Relaxed structures: InAl4PSb4

In InAl4PSb4, every Al atom was replaced by B or Ga. Each began in the structure of InAl4PSb4, and the atoms and the lattice relaxed within its symmetry.

InAl4PSb4 (I-4), relaxed in SCAN+rVV10 (VASP):
{"group": "I-4", "cell": {"a": 9.595, "c": 6.077}, "sites": [["Al", "8g", 0.0919, 0.6834, 0.4762], ["In", "2a", 0, 0, 0], ["P", "2c", 0, 0.5, 0.25], ["Sb", "8g", 0.1063, 0.2133, 0.7371]]}

InB4PSb4 (I-4), relaxed in PBEsol (VASP):
{"group": "I-4", "cell": {"a": 8.387, "c": 5.336}, "sites": [["B", "8g", 0.0908, 0.6707, 0.471], ["In", "2a", 0, 0, 0], ["P", "2c", 0, 0.5, 0.25], ["Sb", "8g", 0.1168, 0.2328, 0.7066]]}

InB4PSb4 (I-4), relaxed in SCAN+rVV10 (VASP):
{"group": "I-4", "cell": {"a": 8.408, "c": 5.341}, "sites": [["B", "8g", 0.09, 0.6711, 0.4709], ["In", "2a", 0, 0, 0], ["P", "2c", 0, 0.5, 0.25], ["Sb", "8g", 0.1161, 0.2314, 0.7091]]}

InGa4PSb4 (I-4), relaxed in PBEsol (VASP):
{"group": "I-4", "cell": {"a": 9.55, "c": 6.054}, "sites": [["Ga", "8g", 0.0927, 0.683, 0.4761], ["In", "2a", 0, 0, 0], ["P", "2c", 0, 0.5, 0.25], ["Sb", "8g", 0.106, 0.2142, 0.7351]]}

InGa4PSb4 (I-4), relaxed in r2SCAN (VASP):
{"group": "I-4", "cell": {"a": 9.592, "c": 6.077}, "sites": [["Ga", "8g", 0.0927, 0.683, 0.4769], ["In", "2a", 0, 0, 0], ["P", "2c", 0, 0.5, 0.25], ["Sb", "8g", 0.1061, 0.2139, 0.7352]]}

InGa4PSb4 (I-4), relaxed in SCAN+rVV10 (VASP):
{"group": "I-4", "cell": {"a": 9.541, "c": 6.052}, "sites": [["Ga", "8g", 0.0942, 0.6823, 0.4769], ["In", "2a", 0, 0, 0], ["P", "2c", 0, 0.5, 0.25], ["Sb", "8g", 0.1053, 0.2135, 0.7344]]}

InGa4PSb4 (I-4), held on the lattice of InAl4PSb4, relaxed in HSE06 (VASP):
{"group": "I-4", "cell": {"a": 9.617, "c": 6.093}, "sites": [["Ga", "8g", 0.0926, 0.6835, 0.4773], ["In", "2a", 0, 0, 0], ["P", "2c", 0, 0.5, 0.25], ["Sb", "8g", 0.106, 0.2135, 0.7361]]}

InGa4PSb4 (I-4), held on the lattice of InAl4PSb4, relaxed in PBEsol (VASP):
{"group": "I-4", "cell": {"a": 9.605, "c": 6.088}, "sites": [["Ga", "8g", 0.0926, 0.6831, 0.4764], ["In", "2a", 0, 0, 0], ["P", "2c", 0, 0.5, 0.25], ["Sb", "8g", 0.1061, 0.2141, 0.7355]]}

InGa4PSb4 (I-4), held on the lattice of InAl4PSb4, relaxed in r2SCAN (VASP):
{"group": "I-4", "cell": {"a": 9.634, "c": 6.104}, "sites": [["Ga", "8g", 0.0925, 0.6832, 0.4772], ["In", "2a", 0, 0, 0], ["P", "2c", 0, 0.5, 0.25], ["Sb", "8g", 0.1062, 0.2138, 0.7356]]}

InGa4PSb4 (I-4), held on the lattice of InAl4PSb4, relaxed in SCAN+rVV10 (VASP):
{"group": "I-4", "cell": {"a": 9.595, "c": 6.077}, "sites": [["Ga", "8g", 0.0929, 0.6826, 0.4779], ["In", "2a", 0, 0, 0], ["P", "2c", 0, 0.5, 0.25], ["Sb", "8g", 0.106, 0.2133, 0.7352]]}
